Relaxed structures from a DFT study of interstitial Ti in LiTaO3 (R3c)

They can include metastable forms and reference structures, such as a clean host or a free molecule. Learned potentials proposed many of the starting structures, and made any amorphous part.

A periodic cell (Li16O48Ta16Ti, charge +1, net moment 1 μB), relaxed in HSE06:
81
Lattice="5.1374 -8.8982 0 -5.1374 -8.8982 0 -5.1374 -2.9661 -9.201" pbc="T T T"
Ta -5.105 -14.81 -8.555
Ta -7.719 -10.317 -8.584
Ta -2.494 -10.331 -8.546
Ta -5.066 -5.933 -8.447
O -4.411 -13.291 -7.551
O -6.681 -11.661 -7.588
O -1.52 -11.641 -7.557
O -4.173 -10.532 -7.61
O -1.891 -8.813 -7.553
O -4.175 -19.438 -7.533
O -4.087 -16.1 -7.533
O -6.713 -15.028 -7.533
O -1.592 -15.001 -7.509
O -7.049 -8.832 -7.536
O -4.104 -7.237 -7.464
O -4.46 -4.368 -7.502
Li -7.664 -13.325 -6.962
Li -2.488 -13.31 -6.963
Li -5.137 -8.873 -6.972
Li -5.103 -17.758 -6.926
Ta -5.119 -11.826 -6.435
Ta -2.55 -16.287 -6.242
Ta 0.067 -11.834 -6.249
Ta -2.491 -7.389 -6.206
O -0.986 -13.112 -5.253
O -0.61 -10.277 -5.262
O -6 -7.621 -5.259
O -3.503 -17.587 -5.22
O -3.155 -14.783 -5.21
O -6.071 -13.059 -5.239
O -3.516 -12.013 -5.23
O -5.673 -10.341 -5.248
O -3.427 -8.751 -5.176
O -0.865 -7.595 -5.241
O -3.127 -5.849 -5.248
O -3.473 -3.124 -5.23
Li -5.103 -14.789 -4.654
Li -7.652 -10.345 -4.674
Li -5.093 -5.872 -4.675
Ti -2.428 -10.39 -4.236
Ta -2.53 -13.319 -3.96
Li -5.161 -11.827 -3.904
Ta 0.08 -8.861 -3.907
Ta -5.149 -8.829 -3.948
Ta -2.53 -4.416 -3.93
O -1.51 -14.633 -2.952
O 0.988 -13.517 -2.953
O -4.201 -13.405 -2.951
O -4.16 -10.277 -2.983
O -1.506 -5.697 -2.959
O -1.801 -2.886 -2.964
O -1.594 -17.974 -2.946
O -1.86 -11.847 -2.858
O 1.048 -10.185 -2.935
O -1.552 -8.994 -2.857
O -4.444 -7.356 -2.946
O 0.697 -7.293 -2.936
Li -2.538 -16.277 -2.342
Li 0.081 -11.844 -2.283
Li -2.508 -7.326 -2.319
Li 0.086 -2.937 -1.838
Ta 0.021 -14.802 -1.661
Ta 2.632 -10.359 -1.608
Ta -2.514 -10.322 -1.602
Ta 0.067 -5.887 -1.639
O -0.574 -13.271 -0.653
O 1.62 -11.673 -0.662
O 2.006 -8.819 -0.667
O -0.97 -7.163 -0.662
O -3.462 -6.079 -0.659
O 1.699 -6.093 -0.666
O -0.949 -16.102 -0.649
O -3.558 -11.645 -0.562
O -0.861 -10.552 -0.61
O -3.209 -8.784 -0.618
O -0.568 -4.364 -0.606
O -0.899 -1.682 -0.607
Li 0.057 -8.822 -0.251
Li -2.519 -13.298 -0.053
Li -5.105 -8.882 -0.019
Li -2.501 -4.405 -0.049

A periodic cell (Li16O48Ta16Ti), relaxed in HSE06:
81
Lattice="5.1374 -8.8982 0 -5.1374 -8.8982 0 -5.1374 -2.9661 -9.201" pbc="T T T"
Ta -7.732 -10.279 -8.586
Ta -2.497 -10.327 -8.554
Ta -5.107 -14.821 -8.527
Ta -5.082 -5.952 -8.448
O -4.416 -13.285 -7.551
O -6.699 -11.659 -7.599
O -4.191 -10.515 -7.63
O -4.182 -19.464 -7.548
O -4.095 -16.102 -7.516
O -6.718 -15.025 -7.523
O -1.6 -15.021 -7.528
O -1.553 -11.66 -7.548
O -7.059 -8.821 -7.531
O -1.883 -8.821 -7.548
O -4.095 -7.243 -7.466
O -4.466 -4.37 -7.529
Li -2.505 -13.355 -6.966
Li -7.686 -13.32 -6.971
Li -5.162 -8.857 -6.983
Li -5.083 -17.781 -6.913
Ta -5.139 -11.808 -6.455
Ta -2.568 -16.275 -6.192
Ta 0.024 -11.864 -6.249
Ta -2.492 -7.409 -6.188
O -0.942 -13.266 -5.305
O -6.085 -13.056 -5.251
O -3.545 -11.977 -5.271
O -5.691 -10.337 -5.25
O -0.592 -10.276 -5.312
O -5.982 -7.641 -5.254
O -3.503 -17.583 -5.202
O -3.15 -14.758 -5.235
O -3.407 -8.78 -5.163
O -0.864 -7.595 -5.237
O -3.133 -5.863 -5.243
O -3.498 -3.132 -5.232
Li -7.674 -10.344 -4.68
Li -5.093 -5.922 -4.653
Li -5.067 -14.79 -4.641
Ti -2.353 -10.455 -4.214
Ta -2.487 -13.185 -4.012
Li -5.153 -11.842 -3.92
Ta 0.012 -8.929 -3.916
Ta -5.128 -8.847 -3.944
Ta -2.533 -4.41 -3.936
O -4.183 -13.391 -2.968
O -4.127 -10.31 -2.998
O -1.511 -5.683 -2.96
O -1.8 -2.875 -2.976
O -1.574 -17.976 -2.94
O -1.473 -14.594 -2.936
O 1.002 -13.51 -2.937
O 1.046 -10.199 -2.929
O -4.441 -7.362 -2.944
O 0.662 -7.299 -2.911
O -1.798 -11.799 -2.773
O -1.639 -8.967 -2.831
Li -2.551 -16.251 -2.4
Li -2.518 -7.305 -2.297
Li 0.108 -11.842 -2.244
Li 0.112 -2.937 -1.85
Ta -0.016 -14.796 -1.679
Ta 0.094 -5.888 -1.682
Ta 2.634 -10.361 -1.608
Ta -2.497 -10.304 -1.561
O 1.621 -11.667 -0.653
O 2.002 -8.817 -0.673
O -0.972 -7.135 -0.658
O -3.459 -6.075 -0.663
O 1.714 -6.085 -0.663
O -0.95 -16.111 -0.637
O -0.564 -13.261 -0.633
O -3.545 -11.631 -0.559
O -0.858 -10.517 -0.576
O -3.223 -8.782 -0.619
O -0.554 -4.343 -0.616
O -0.896 -1.676 -0.615
Li 0.05 -8.789 -0.269
Li -2.518 -13.286 -0.061
Li -5.095 -8.889 -0.01
Li -2.487 -4.41 -0.038

A periodic cell (Li16O48Ta16Ti, charge +4), relaxed in DD-RSH-CAM:
81
Lattice="5.1374 -8.8982 0 -5.1374 -8.8982 0 -5.1374 -2.9661 -9.201" pbc="T T T"
Ta -5.167 -14.74 -8.522
Ta -7.632 -10.365 -8.521
Ta -5.069 -5.887 -8.519
Ta -2.544 -10.398 -8.387
O -1.599 -15.003 -7.572
O -4.129 -19.474 -7.497
O -4.135 -16.104 -7.546
O -6.736 -15.016 -7.486
O -4.505 -13.273 -7.503
O -6.651 -11.64 -7.508
O -4.174 -10.576 -7.467
O -7.019 -8.826 -7.515
O -1.914 -8.836 -7.462
O -4.079 -7.179 -7.53
O -4.483 -4.357 -7.54
O -1.534 -11.66 -7.421
Li -7.686 -13.309 -6.964
Li -2.543 -13.324 -6.961
Li -5.078 -8.845 -6.996
Li -5.112 -17.783 -6.869
Ta -2.616 -16.249 -6.422
Ta -5.127 -11.848 -6.218
Ta 0.131 -11.792 -6.229
Ta -2.519 -7.443 -6.222
O -3.485 -17.471 -5.19
O -3.096 -14.775 -5.218
O -0.819 -13.276 -5.155
O -6.129 -13.164 -5.224
O -3.461 -12.076 -5.235
O -5.743 -10.305 -5.205
O -0.511 -10.303 -5.217
O -3.582 -8.667 -5.217
O -0.938 -7.598 -5.19
O -6.016 -7.416 -5.151
O -3.353 -5.89 -5.173
O -3.437 -3.177 -5.215
Li -5.088 -14.837 -4.665
Li -2.591 -19.221 -4.644
Li -2.47 -10.326 -4.647
Ti 0.04 -14.814 -4.443
Li -2.581 -16.272 -3.877
Ta -2.613 -13.243 -3.914
Ta -5.12 -8.973 -3.907
Ta 0.039 -8.865 -3.878
Ta -2.433 -4.383 -3.879
O -1.465 -14.66 -3.033
O 0.929 -13.632 -3.027
O -4.536 -7.255 -3.033
O -1.629 -17.893 -2.927
O -4.127 -13.544 -2.896
O -1.914 -11.772 -2.945
O -4.11 -10.14 -2.886
O 1.068 -10.146 -2.921
O -1.577 -9.084 -2.916
O 0.764 -7.338 -2.926
O -1.498 -5.712 -2.915
O -1.922 -2.901 -2.889
Li 0.045 -11.831 -2.404
Li -2.527 -7.373 -2.377
Li 0.032 -2.945 -2.199
Li 2.609 -7.415 -1.809
Ta -2.523 -10.334 -1.597
Ta 2.585 -10.34 -1.568
Ta 0.069 -5.924 -1.572
Ta 0.028 -14.804 -1.476
O -0.904 -1.685 -0.651
O -0.972 -16.104 -0.572
O -0.614 -13.267 -0.634
O -3.534 -11.621 -0.631
O 1.568 -11.628 -0.626
O -0.91 -10.552 -0.6
O -3.135 -8.797 -0.631
O 2.015 -8.821 -0.554
O -0.961 -7.199 -0.609
O 1.682 -6.171 -0.579
O -3.469 -6.103 -0.614
O -0.529 -4.379 -0.644
Li -2.482 -4.371 -0.215
Li -5.083 -8.911 -0.073
Li -2.585 -13.323 -0.04
Li 0.053 -8.851 -0.046

A periodic cell (Li16O48Ta16Ti, charge +3, net moment 1 μB), relaxed in DD-RSH-CAM:
81
Lattice="5.1374 -8.8982 0 -5.1374 -8.8982 0 -5.1374 -2.9661 -9.201" pbc="T T T"
Ta -5.144 -14.754 -8.522
Ta -7.651 -10.376 -8.52
Ta -5.065 -5.885 -8.505
Ta -2.538 -10.37 -8.386
O -4.117 -16.103 -7.551
O -1.589 -15.003 -7.552
O -4.134 -19.465 -7.515
O -6.722 -15.027 -7.51
O -4.492 -13.275 -7.512
O -6.654 -11.649 -7.516
O -4.176 -10.57 -7.472
O -7.018 -8.832 -7.532
O -1.913 -8.826 -7.473
O -4.079 -7.178 -7.523
O -4.484 -4.353 -7.534
O -1.527 -11.647 -7.443
Li -5.073 -8.844 -6.967
Li -5.115 -17.773 -6.883
Li -7.682 -13.321 -6.949
Li -2.528 -13.314 -6.945
Ta -2.584 -16.271 -6.403
Ta -5.126 -11.848 -6.22
Ta 0.11 -11.8 -6.21
Ta -2.521 -7.397 -6.196
O -3.498 -17.484 -5.191
O -3.086 -14.782 -5.216
O -6.112 -13.158 -5.223
O -0.88 -13.154 -5.168
O -3.473 -12.068 -5.233
O -5.741 -10.318 -5.204
O -0.519 -10.282 -5.226
O -3.578 -8.659 -5.218
O -0.92 -7.597 -5.192
O -6.065 -7.527 -5.164
O -3.223 -5.856 -5.228
O -3.44 -3.164 -5.217
Li -5.079 -14.829 -4.662
Li -2.582 -19.226 -4.638
Li -2.483 -10.321 -4.65
Ti -0.001 -14.811 -4.436
Li -2.582 -16.282 -3.873
Ta -2.616 -13.249 -3.91
Ta -5.117 -8.97 -3.904
Ta 0.035 -8.866 -3.879
Ta -2.44 -4.393 -3.891
O -1.534 -14.657 -2.996
O 0.946 -13.615 -3.019
O -4.526 -7.302 -3.011
O -1.633 -17.905 -2.923
O -4.157 -13.536 -2.906
O -1.916 -11.776 -2.932
O -4.102 -10.161 -2.89
O 1.064 -10.148 -2.922
O -1.583 -9.088 -2.918
O 0.763 -7.338 -2.928
O -1.5 -5.715 -2.913
O -1.92 -2.895 -2.897
Li 0.056 -11.835 -2.387
Li -2.536 -7.379 -2.369
Li 0.024 -2.943 -2.212
Li 2.603 -7.409 -1.812
Ta -2.52 -10.347 -1.593
Ta 2.593 -10.334 -1.571
Ta 0.062 -5.919 -1.573
Ta 0.025 -14.813 -1.508
O -0.979 -16.1 -0.58
O -0.598 -13.27 -0.643
O -3.534 -11.631 -0.623
O 1.579 -11.635 -0.634
O -0.903 -10.562 -0.608
O -3.14 -8.808 -0.634
O 2.015 -8.818 -0.565
O -0.966 -7.2 -0.622
O 1.676 -6.16 -0.583
O -3.472 -6.115 -0.627
O -0.536 -4.375 -0.636
O -0.901 -1.685 -0.643
Li -2.493 -4.383 -0.203
Li -2.564 -13.325 -0.018
Li -5.09 -8.901 -0.046
Li 0.055 -8.851 -0.046

A periodic cell (Li16O48Ta16Ti, charge +2), relaxed in DD-RSH-CAM:
81
Lattice="5.1374 -8.8982 0 -5.1374 -8.8982 0 -5.1374 -2.9661 -9.201" pbc="T T T"
Li -2.602 -16.322 -9.199
Li -5.143 -11.906 -9.199
Ta -7.688 -10.386 -8.497
Ta -2.615 -10.376 -8.491
Ta -5.156 -5.987 -8.496
Ta -5.154 -14.848 -8.363
O -4.211 -19.456 -7.559
O -4.474 -4.459 -7.557
O -4.136 -16.146 -7.451
O -6.786 -15.072 -7.454
O -1.618 -15.074 -7.488
O -4.531 -13.312 -7.459
O -6.72 -11.671 -7.484
O -1.632 -11.725 -7.55
O -4.226 -10.626 -7.505
O -7.098 -8.858 -7.508
O -1.976 -8.89 -7.489
O -4.13 -7.256 -7.503
Li -7.688 -13.368 -6.912
Li -2.605 -13.394 -6.924
Li -5.151 -8.914 -6.872
Li -0.026 -8.886 -6.91
Ta -0.013 -11.883 -6.443
Ta -2.554 -16.367 -6.171
Ta -5.138 -11.843 -6.168
Ta -2.626 -7.441 -6.17
O -3.581 -17.623 -5.176
O -3.191 -14.802 -5.204
O -6.165 -13.172 -5.198
O -1.014 -13.169 -5.168
O -3.535 -12.098 -5.171
O -0.621 -10.364 -5.171
O -5.758 -10.339 -5.192
O -3.606 -8.727 -5.189
O -6.084 -7.669 -5.188
O -0.957 -7.661 -5.196
O -3.199 -5.915 -5.178
O -3.535 -3.204 -5.17
Li -5.151 -14.846 -4.637
Li -7.66 -10.368 -4.606
Li -2.642 -10.361 -4.599
Li -5.153 -6.015 -4.604
Ti -0.016 -11.878 -4.036
Ta -2.643 -13.429 -3.895
Ta -0.04 -8.83 -3.891
Ta -2.501 -4.486 -3.89
Ta -5.154 -8.914 -3.848
O -1.806 -11.856 -2.952
O -1.653 -18.066 -2.903
O -1.58 -14.644 -2.888
O -4.226 -13.582 -2.89
O 0.866 -13.435 -2.948
O 0.899 -10.337 -2.945
O -4.108 -10.203 -2.902
O -1.625 -9.137 -2.891
O -4.551 -7.358 -2.909
O 0.625 -7.379 -2.891
O -1.572 -5.779 -2.887
O -1.97 -2.95 -2.896
Li 2.57 -7.452 -2.271
Li -2.608 -7.435 -2.281
Li -0.004 -2.956 -2.283
Li -0.004 -11.882 -1.715
Ta -0.026 -14.837 -1.564
Ta -2.562 -10.397 -1.565
Ta 2.55 -10.417 -1.563
Ta -0.013 -5.95 -1.557
O -1.031 -16.117 -0.616
O -0.596 -13.313 -0.556
O -3.593 -11.705 -0.646
O 1.528 -11.67 -0.552
O -0.963 -10.652 -0.553
O -3.173 -8.88 -0.616
O 1.933 -8.862 -0.649
O -1.012 -7.249 -0.596
O -3.511 -6.171 -0.645
O 1.613 -6.163 -0.594
O -0.636 -4.43 -0.6
O -0.972 -1.743 -0.612
Li -5.146 -8.916 -0.23
Li -2.563 -13.348 -0.003

A periodic cell (Li16O48Ta16Ti, charge +1, net moment 1 μB), relaxed in DD-RSH-CAM:
81
Lattice="5.1374 -8.8982 0 -5.1374 -8.8982 0 -5.1374 -2.9661 -9.201" pbc="T T T"
Ta -5.104 -14.811 -8.558
Ta -7.719 -10.332 -8.583
Ta -2.493 -10.329 -8.54
Ta -5.058 -5.924 -8.446
O -4.434 -13.289 -7.554
O -6.669 -11.65 -7.578
O -4.157 -10.549 -7.59
O -4.164 -19.455 -7.526
O -4.082 -16.09 -7.538
O -6.704 -15.032 -7.538
O -1.589 -15.011 -7.503
O -1.513 -11.62 -7.546
O -7.059 -8.832 -7.537
O -1.906 -8.812 -7.548
O -4.091 -7.216 -7.464
O -4.485 -4.366 -7.486
Li -7.671 -13.322 -6.973
Li -2.49 -13.309 -6.972
Li -5.133 -8.866 -6.982
Li -5.101 -17.762 -6.931
Ta -5.117 -11.83 -6.422
Ta -2.542 -16.291 -6.263
Ta 0.067 -11.828 -6.235
Ta -2.487 -7.381 -6.21
O -6.017 -7.633 -5.258
O -3.507 -17.576 -5.222
O -3.145 -14.79 -5.213
O -1.002 -13.087 -5.24
O -6.082 -13.045 -5.224
O -3.536 -12.049 -5.213
O -5.652 -10.345 -5.235
O -0.574 -10.273 -5.248
O -3.459 -8.709 -5.194
O -0.877 -7.61 -5.233
O -3.105 -5.84 -5.249
O -3.477 -3.144 -5.222
Li -5.106 -14.791 -4.662
Li -7.652 -10.349 -4.686
Li -5.093 -5.872 -4.687
Ti -2.451 -10.367 -4.293
Ta -2.536 -13.355 -3.954
Li -5.158 -11.828 -3.898
Ta -5.157 -8.823 -3.944
Ta 0.109 -8.843 -3.904
Ta -2.526 -4.416 -3.922
O -4.154 -10.245 -2.983
O -1.812 -2.885 -2.964
O -1.594 -17.982 -2.941
O -1.505 -14.634 -2.949
O 0.994 -13.536 -2.949
O -4.2 -13.429 -2.944
O -1.899 -11.853 -2.899
O 1.067 -10.162 -2.928
O -1.529 -9.02 -2.887
O -4.464 -7.354 -2.938
O 0.695 -7.285 -2.934
O -1.501 -5.688 -2.95
Li -2.538 -16.278 -2.333
Li 0.072 -11.842 -2.31
Li -2.503 -7.341 -2.333
Li 0.096 -2.935 -1.832
Ta 0.034 -14.802 -1.646
Ta 2.636 -10.361 -1.605
Ta -2.514 -10.329 -1.618
Ta 0.057 -5.878 -1.626
O -0.561 -13.27 -0.657
O 1.615 -11.659 -0.662
O 2.021 -8.819 -0.66
O -0.972 -7.162 -0.66
O -3.468 -6.097 -0.65
O 1.683 -6.107 -0.655
O -0.958 -16.083 -0.64
O -0.863 -10.577 -0.634
O -3.188 -8.784 -0.614
O -0.557 -4.359 -0.605
O -0.901 -1.691 -0.608
O -3.575 -11.63 -0.543
Li 0.055 -8.835 -0.261
Li -2.522 -13.296 -0.067
Li -2.5 -4.405 -0.058
Li -5.099 -8.882 -0.026

A periodic cell (Li16O48Ta16Ti), relaxed in HSE06:
81
Lattice="5.1374 -8.8982 0 -5.1374 -8.8982 0 -5.1374 -2.9661 -9.201" pbc="T T T"
Ta -7.724 -10.285 -8.584
Ta -2.492 -10.332 -8.553
Ta -5.099 -14.823 -8.531
Ta -5.088 -5.949 -8.454
O -4.423 -13.286 -7.556
O -6.7 -11.663 -7.597
O -1.54 -11.657 -7.559
O -4.187 -10.52 -7.628
O -4.178 -19.446 -7.548
O -4.089 -16.108 -7.522
O -6.718 -15.028 -7.524
O -1.597 -15 -7.51
O -7.039 -8.82 -7.533
O -1.89 -8.821 -7.549
O -4.097 -7.235 -7.47
O -4.461 -4.369 -7.531
Li -7.68 -13.317 -6.969
Li -5.143 -8.856 -6.976
Li -5.091 -17.787 -6.911
Li -2.52 -13.343 -6.945
Ta -5.129 -11.804 -6.444
Ta 0.048 -11.85 -6.261
Ta -2.559 -16.287 -6.199
Ta -2.492 -7.403 -6.197
O -0.964 -13.174 -5.273
O -3.538 -12.004 -5.288
O -0.607 -10.286 -5.32
O -5.979 -7.623 -5.254
O -3.49 -17.595 -5.206
O -3.15 -14.781 -5.209
O -6.079 -13.06 -5.245
O -5.698 -10.334 -5.249
O -3.423 -8.77 -5.178
O -0.867 -7.598 -5.239
O -3.131 -5.857 -5.246
O -3.481 -3.134 -5.242
Li -7.667 -10.356 -4.686
Li -5.07 -14.801 -4.63
Li -5.117 -5.888 -4.649
Ti -2.385 -10.436 -4.236
Ta -2.524 -13.233 -3.988
Li -5.154 -11.843 -3.912
Ta 0.04 -8.917 -3.928
Ta -5.135 -8.841 -3.944
Ta -2.526 -4.414 -3.935
O -4.2 -13.376 -2.957
O -4.135 -10.291 -2.998
O -1.512 -5.685 -2.954
O -1.804 -2.874 -2.978
O -1.582 -17.964 -2.939
O -1.481 -14.61 -2.93
O 0.999 -13.513 -2.946
O 1.05 -10.206 -2.935
O -4.437 -7.363 -2.937
O 0.659 -7.287 -2.919
O -1.817 -11.795 -2.798
O -1.619 -8.987 -2.826
Li -2.561 -16.248 -2.401
Li 0.09 -11.85 -2.259
Li -2.509 -7.325 -2.297
Li 0.118 -2.946 -1.84
Ta -0.004 -14.799 -1.677
Ta 0.086 -5.897 -1.667
Ta 2.629 -10.36 -1.613
Ta -2.49 -10.311 -1.567
O 2.001 -8.815 -0.675
O -0.964 -7.147 -0.652
O -3.457 -6.074 -0.66
O 1.713 -6.081 -0.666
O -0.945 -16.108 -0.635
O -0.563 -13.263 -0.639
O 1.626 -11.663 -0.649
O -3.55 -11.637 -0.568
O -0.856 -10.53 -0.578
O -3.212 -8.781 -0.614
O -0.566 -4.351 -0.609
O -0.893 -1.679 -0.622
Li 0.049 -8.805 -0.256
Li -2.519 -13.289 -0.073
Li -5.081 -8.892 -0.018
Li -2.489 -4.413 -0.032

A periodic cell (Li16O48Ta16Ti), relaxed in DD-RSH-CAM:
81
Lattice="5.1374 -8.8982 0 -5.1374 -8.8982 0 -5.1374 -2.9661 -9.201" pbc="T T T"
Ta -7.731 -10.279 -8.584
Ta -2.5 -10.325 -8.556
Ta -5.102 -14.822 -8.526
Ta -5.083 -5.948 -8.454
O -6.688 -11.642 -7.592
O -1.548 -11.643 -7.55
O -4.183 -10.53 -7.627
O -4.17 -19.477 -7.548
O -4.089 -16.089 -7.513
O -6.707 -15.038 -7.522
O -1.589 -15.033 -7.527
O -4.436 -13.287 -7.544
O -7.074 -8.824 -7.529
O -1.904 -8.825 -7.543
O -4.093 -7.223 -7.462
O -4.483 -4.373 -7.528
Li -2.507 -13.356 -6.974
Li -7.688 -13.319 -6.979
Li -5.162 -8.857 -6.991
Li -5.085 -17.786 -6.919
Ta -5.134 -11.805 -6.448
Ta -2.566 -16.274 -6.194
Ta 0.015 -11.862 -6.249
Ta -2.493 -7.41 -6.191
O -0.94 -13.258 -5.309
O -3.559 -11.984 -5.263
O -0.574 -10.285 -5.306
O -5.994 -7.654 -5.251
O -3.507 -17.565 -5.202
O -3.133 -14.762 -5.234
O -6.091 -13.037 -5.246
O -5.68 -10.341 -5.244
O -3.406 -8.77 -5.155
O -0.879 -7.604 -5.237
O -3.115 -5.869 -5.239
O -3.514 -3.148 -5.228
Li -7.681 -10.345 -4.69
Li -5.094 -5.925 -4.659
Li -5.063 -14.789 -4.647
Ti -2.34 -10.46 -4.208
Ta -2.478 -13.179 -4.016
Li -5.155 -11.845 -3.925
Ta -5.128 -8.852 -3.946
Ta 0.01 -8.929 -3.919
Ta -2.533 -4.409 -3.938
O -4.172 -13.401 -2.965
O -4.117 -10.298 -3.005
O -1.507 -5.664 -2.959
O -1.82 -2.878 -2.974
O -1.564 -17.987 -2.939
O -1.463 -14.58 -2.929
O 1.016 -13.523 -2.933
O 1.049 -10.182 -2.925
O -4.462 -7.368 -2.941
O 0.644 -7.298 -2.908
O -1.81 -11.795 -2.771
O -1.63 -8.982 -2.825
Li -2.555 -16.249 -2.411
Li -2.519 -7.305 -2.305
Li 0.11 -11.842 -2.248
Li 0.116 -2.937 -1.856
Ta -0.015 -14.792 -1.679
Ta 0.09 -5.886 -1.686
Ta 2.631 -10.358 -1.611
Ta -2.493 -10.307 -1.561
O 2.018 -8.82 -0.669
O -0.978 -7.12 -0.657
O -3.473 -6.09 -0.656
O 1.698 -6.098 -0.663
O -0.955 -16.091 -0.634
O -0.549 -13.264 -0.628
O -3.552 -11.617 -0.556
O 1.616 -11.648 -0.65
O -0.866 -10.533 -0.566
O -3.203 -8.784 -0.614
O -0.537 -4.345 -0.616
O -0.905 -1.687 -0.618
Li 0.049 -8.79 -0.278
Li -2.522 -13.288 -0.072
Li -5.092 -8.889 -0.02
Li -2.486 -4.41 -0.047

A periodic cell (Li16O48Ta16Ti, charge +3, atomic moments summing to 0.9 μB), relaxed in r2SCAN:
81
Lattice="5.1374 -8.8982 0 -5.1374 -8.8982 0 -5.1374 -2.9661 -9.201" pbc="T T T"
Li -0.001 -11.9 -9.093
Li -5.129 -11.903 -8.711
Ta -7.693 -10.444 -8.476
Ta -2.6 -10.435 -8.475
Ta -5.147 -5.992 -8.504
Ta -5.148 -14.864 -8.421
O -4.201 -19.566 -7.534
O -4.156 -16.206 -7.534
O -6.813 -15.062 -7.548
O -1.666 -15.089 -7.54
O -4.502 -13.347 -7.48
O -1.571 -11.756 -7.546
O -6.685 -11.746 -7.482
O -4.216 -10.659 -7.464
O -7.055 -8.899 -7.538
O -1.952 -8.892 -7.546
O -4.161 -7.314 -7.521
O -4.504 -4.467 -7.534
Li -5.159 -17.89 -7.086
Li -2.551 -13.388 -6.926
Li -5.15 -8.969 -6.924
Li -2.588 -4.465 -6.898
Ta -2.552 -16.368 -6.231
Ta -0.004 -11.955 -6.206
Ta -2.635 -7.451 -6.23
Ta -5.133 -11.906 -6.089
O -0.677 -10.393 -5.275
O -0.934 -7.629 -5.267
O -3.551 -17.711 -5.242
O -3.218 -14.857 -5.224
O -6.14 -13.246 -5.173
O -1.027 -13.249 -5.233
O -5.809 -10.373 -5.184
O -3.579 -8.78 -5.218
O -6.062 -7.662 -5.228
O -3.222 -5.937 -5.215
O -3.511 -3.237 -5.223
O -3.5 -12.105 -5.146
Li -2.575 -10.427 -4.627
Li -5.148 -5.969 -4.627
Li -0.002 -5.97 -4.561
Li -2.586 -1.565 -4.645
Ta -0.048 -8.908 -4.11
Ta -2.577 -13.476 -3.913
Ta -5.152 -8.919 -3.93
Ta -2.558 -4.507 -3.899
O -1.66 -18.011 -2.911
O -1.555 -14.738 -2.916
O -4.215 -13.654 -2.921
O 0.876 -13.524 -2.907
O -1.851 -11.92 -2.889
O -4.145 -10.268 -2.941
O 0.904 -10.29 -2.879
O -1.608 -9.186 -2.928
O 0.579 -7.495 -2.908
O -4.474 -7.4 -2.939
O -1.597 -5.816 -2.893
O -1.968 -2.944 -2.926
Li -2.548 -7.469 -2.338
Li 2.512 -7.427 -2.318
Li -0.012 -3.063 -2.332
Ti -0.011 -11.894 -2.101
Ta 0.01 -14.985 -1.584
Ta -2.678 -10.394 -1.619
Ta 2.649 -10.368 -1.609
Li -0.033 -8.9 -1.567
Ta -0.013 -5.981 -1.582
O -0.624 -13.313 -0.702
O 1.528 -11.738 -0.692
O -0.894 -10.585 -0.695
O -1.011 -16.223 -0.603
O -3.582 -11.761 -0.635
O -3.232 -8.901 -0.619
O 1.811 -8.914 -0.627
O -0.957 -7.4 -0.623
O -3.487 -6.199 -0.616
O 1.634 -6.208 -0.628
O -0.66 -4.454 -0.632
O -0.922 -1.711 -0.603
Li -2.572 -13.416 -0.06
Li -2.58 -4.497 -0.041

A periodic cell (Li16O48Ta16Ti, charge +1, atomic moments summing to 0.9 μB), relaxed in r2SCAN:
81
Lattice="5.1374 -8.8982 0 -5.1374 -8.8982 0 -5.1374 -2.9661 -9.201" pbc="T T T"
Li -5.074 -11.8 -9.166
Li -2.505 -7.357 -8.745
Ta -7.668 -10.38 -8.561
Ta -5.06 -14.817 -8.489
Ta -2.514 -10.339 -8.51
Ta -5.063 -5.901 -8.536
O -4.155 -19.454 -7.551
O -1.561 -15.043 -7.568
O -1.507 -11.664 -7.562
O -4.169 -10.543 -7.564
O -6.979 -8.845 -7.572
O -4.412 -4.37 -7.576
O -4.074 -16.204 -7.545
O -6.747 -15.03 -7.482
O -4.431 -13.269 -7.494
O -6.65 -11.669 -7.547
O -1.887 -8.825 -7.518
O -4.067 -7.22 -7.505
Li -2.48 -13.339 -7.134
Li -5.105 -17.78 -6.913
Li -7.641 -13.322 -6.936
Li -5.065 -8.862 -6.939
Ta -2.513 -16.363 -6.279
Ta -5.096 -11.842 -6.252
Ta 0.083 -11.824 -6.246
Ta -2.528 -7.361 -6.149
O -3.189 -14.788 -5.304
O -0.926 -13.197 -5.316
O -0.578 -10.319 -5.26
O -3.5 -17.64 -5.23
O -6.092 -13.139 -5.227
O -3.43 -11.992 -5.25
O -5.736 -10.309 -5.238
O -3.506 -8.719 -5.213
O -6.02 -7.609 -5.246
O -0.859 -7.602 -5.209
O -3.187 -5.859 -5.175
O -3.434 -3.151 -5.247
Li -2.49 -10.33 -4.65
Li -5.106 -5.944 -4.661
Li -5.099 -14.802 -4.647
Li -7.658 -10.372 -4.609
Ta -2.52 -13.361 -4.14
Ta -5.104 -8.904 -3.941
Ta 0.06 -8.859 -3.939
Ta -2.501 -4.398 -3.913
O -1.523 -14.592 -2.954
O 1.035 -10.259 -2.963
O -1.59 -9.104 -2.96
O -4.451 -7.316 -2.971
O -1.59 -17.949 -2.928
O -4.083 -13.549 -2.946
O 0.975 -13.412 -2.87
O -1.867 -11.874 -2.933
O -4.105 -10.193 -2.923
O 0.714 -7.364 -2.938
O -1.502 -5.732 -2.941
O -1.868 -2.869 -2.944
Li -2.512 -16.281 -2.358
Li -2.503 -7.404 -2.36
Li -5.085 -11.858 -2.35
Ti 0.053 -11.765 -1.932
Ta -2.519 -10.364 -1.66
Ta 0.058 -14.877 -1.649
Li -2.555 -13.388 -1.604
Ta 2.654 -10.327 -1.606
Ta 0.048 -5.916 -1.631
O -0.735 -13.305 -0.686
O -3.429 -11.777 -0.651
O -3.168 -8.812 -0.662
O -0.935 -7.231 -0.653
O 1.742 -6.037 -0.658
O -0.563 -4.374 -0.67
O -0.951 -16.141 -0.646
O 1.713 -11.683 -0.552
O -0.874 -10.505 -0.564
O 1.96 -8.819 -0.645
O -3.451 -6.092 -0.639
O -0.812 -1.663 -0.646
Li -5.086 -8.885 -0.028
Li -2.457 -4.441 -0.015
